Relaxed structures: RbAu3O2

In RbAu3O2, every Rb atom was replaced by Na, K or Tl. Each began in the structure of RbAu3O2, and the atoms and the lattice relaxed within its symmetry.

KAu3O2 (P-3m1), held on the lattice of RbAu3O2, relaxed in PBE (VASP):
{"group": "P-3m1", "cell": {"a": 6.147, "c": 4.939}, "sites": [["Au", "3e", 0, 0.5, 0], ["K", "1b", 0, 0, 0.5], ["O", "2d", "1/3", "2/3", 0.7958]]}
